InPCl6 (P312)

This crystal was modelled from InSbCl6 (P1) by replacing Sb by P.

Our DFT code relaxed the cell in r2SCAN+D3(BJ), with our DFT code's soft PAW datasets, plane waves to 500 eV, Gaussian smearing of 0.02 eV. A copy was also relaxed with the hybrid HSE06+D3 (VASP) and rVV10 (our DFT code).

Computing times, on virtual CPUs of a shared AMD EPYC server
Method | k-points | One run
r2SCAN+D3(BJ) (our DFT code) | 4×4×4 | 29 s on 1 CPU
r2SCAN+D3(BJ) (VASP) | 4×4×4 | not given
rVV10 (our DFT code) | 4×4×4 | 18 s on 1 CPU
HSE06+D3 (VASP) | 3×3×3 | not given
RPA@r2SCAN (VASP) | n/a | not given
One run is the wall time to compute the 8-atom cell from scratch, at fixed geometry with those k-points, plus any analysis of its bands, orbitals and charges, which differs between methods. Semilocal runs correct the energies, forces and stresses of HSE06+D3 (VASP) for a coarse k-mesh, and a single run's time leaves them out. The RPA's time for a cell covers about twenty starts of its program, on the primitive cell and several k-meshes, which count as one run.

A machine-learned potential finds that this structure, once disturbed, distorts and gains at least 18 meV per atom. The formation energy's elemental references include orthorhombic P. HSE06+D3 (VASP): In tests on layered crystals, this functional mostly had a layer's own lattice within 1%, but put the layers 2 to 3% too far apart. The HSE06+D3 k-mesh is coarse, which can put its gap about 0.05 eV off.

The crystal is trigonal (P312). Its primitive cell in POSCAR format:
InPCl6
1.0
5.9721 -0.4065 0.022
0.4244 6.2373 0.0264
0.1908 3.0972 5.4273
Cl In P
6 1 1
Direct
0.2341 0.3213 0.027
0.2341 0.654 0.3257
0.2341 0.0226 0.6584
0.7606 0.3213 0.6584
0.7606 0.0226 0.3257
0.7606 0.654 0.027
0.9973 0.9993 0.0037
0.9973 0.3326 0.3371

At 0 K, r2SCAN+D3(BJ) finds it unstable, with imaginary vibration at the zone centre (down to 59i cm⁻¹), though local-orbital vdW-DF-cx in the program SIESTA finds no imaginary vibration at the zone centre. The RPA's numerical error is about 5 meV per atom in a crystal with a clear gap and 15 in one without, or at times three times that, so it doesn't resolve smaller differences. In RPA@r2SCAN (VASP), at the r2SCAN+D3(BJ) geometry, this crystal's formation energy from the elements is −0.852 eV/atom.

Method | Band gap (eV) | Formation energy (eV/atom) | Volume per atom (Å³) | Harmonic-mean electron mass (m_e)
r2SCAN+D3(BJ) | 2.93 | −0.998 | 25.33 | 1.268
HSE06+D3 | 3.67 | n/a | 26.30 | n/a
rVV10 | 2.37 | −0.950 | 25.46 | 0.648

In r2SCAN+D3(BJ) the gap is indirect; the valence edge is mainly Cl p and P s; the conduction edge is mainly P p and Cl p.